Relaxed structures: Ta4VC5

A uniaxial stress strained Ta4VC5 along [100]. Positive strain is tensile. Indices refer to the conventional cell of the ordered crystal (I4/mmm). On the cubic axes of the simpler crystal in which V and Ta aren't told apart, [100] is of the type <110>. The atoms and the rest of the lattice relaxed, so that the only stress is the imposed one.

Ta4VC5 (I4/mmm), +1% uniaxial strain along [100], relaxed in PBE (VASP):
{"group": "Immm", "cell": {"a": 3.127, "b": 3.169, "c": 22.074}, "sites": [["C", "2c", 0, 0, 0.5], ["C", "4i", 0, 0, 0.0971], ["C", "4i", 0, 0, 0.3006], ["Ta", "4i", 0, 0, 0.199], ["Ta", "4i", 0, 0, 0.4036], ["V", "2a", 0, 0, 0]]}

Ta4VC5 (I4/mmm), +2% uniaxial strain along [100], relaxed in PBE (VASP):
{"group": "Immm", "cell": {"a": 3.116, "b": 3.201, "c": 22.049}, "sites": [["C", "2c", 0, 0, 0.5], ["C", "4i", 0, 0, 0.097], ["C", "4i", 0, 0, 0.3006], ["Ta", "4i", 0, 0, 0.199], ["Ta", "4i", 0, 0, 0.4035], ["V", "2a", 0, 0, 0]]}

Ta4VC5 (I4/mmm), +3% uniaxial strain along [100], relaxed in PBE (VASP):
{"group": "Immm", "cell": {"a": 3.106, "b": 3.232, "c": 22.021}, "sites": [["C", "2c", 0, 0, 0.5], ["C", "4i", 0, 0, 0.097], ["C", "4i", 0, 0, 0.3006], ["Ta", "4i", 0, 0, 0.199], ["Ta", "4i", 0, 0, 0.4035], ["V", "2a", 0, 0, 0]]}

Ta4VC5 (I4/mmm), +3% uniaxial strain along [100], other dimensions held, relaxed in PBE (VASP):
{"group": "Immm", "cell": {"a": 3.138, "b": 3.232, "c": 22.101}, "sites": [["C", "2c", 0, 0, 0.5], ["C", "4i", 0, 0, 0.097], ["C", "4i", 0, 0, 0.3006], ["Ta", "4i", 0, 0, 0.199], ["Ta", "4i", 0, 0, 0.4036], ["V", "2a", 0, 0, 0]]}
